Trigonal Ni2NCl from first principles

Ni2NCl was modelled from Co2NBr (P3m1; itself made from ZnO by substitution) by replacing Br by Cl, then replacing Co by Ni.

PBEsol: plane-wave DFT (VASP), gave the structure
PET-OMat-S: machine-learned potential, relaxed for itself

Computing times, on virtual CPUs of a shared server
Method | k-points | One run
PBEsol (VASP) | 13×13×6 | 88 s on 1 CPU
MS2 (VASP) | 13×13×6 | 13 min on 1 CPU
PET-OMat-S | n/a | under 1 s on 1 CPU
One run is the wall time to compute the 4-atom cell from scratch, at fixed geometry with those k-points, plus any analysis of its bands, orbitals and charges, which differs between methods.

A machine-learned potential finds that this structure, once disturbed, distorts and gains at least 81 meV per atom. The density of states is a broadened average over interpolated bands, and can be 20% or more from the value at the Fermi level itself. The properties listed below are for a state with no moment on Ni. The Fermi velocity is from interpolated bands, which at times puts it 10 to 20% too low.

data_Ni2NCl
_symmetry_space_group_name_H-M 'P3m1'
_symmetry_Int_Tables_number 156
_cell_length_a 3.164
_cell_length_b 3.164
_cell_length_c 5.893
_cell_angle_alpha 90
_cell_angle_beta 90
_cell_angle_gamma 120
loop_
_atom_site_label
_atom_site_fract_x
_atom_site_fract_y
_atom_site_fract_z
N1 0 0 0.3897
Ni1 0.3333 0.6667 0.4402
Ni2 0 0 0.0965
Cl1 0.3333 0.6667 0.8342

At 0 K, PET-OMat-S finds it unstable, with imaginary vibration at the zone centre (down to 60i cm⁻¹). In PBEsol it is unstable against its elements.

Method | Formation energy (eV/atom) | Volume per atom (Å³) | Density of states at E_F (states/eV per atom) | Mean Fermi velocity (10⁵ m/s)
PBEsol | 0.055 | 12.77 | 0.78 | 2.5
PET-OMat-S | 0.037 | 13.37 | n/a | n/a

It has no band gap in PBEsol, and the states at the Fermi level are mainly Ni d.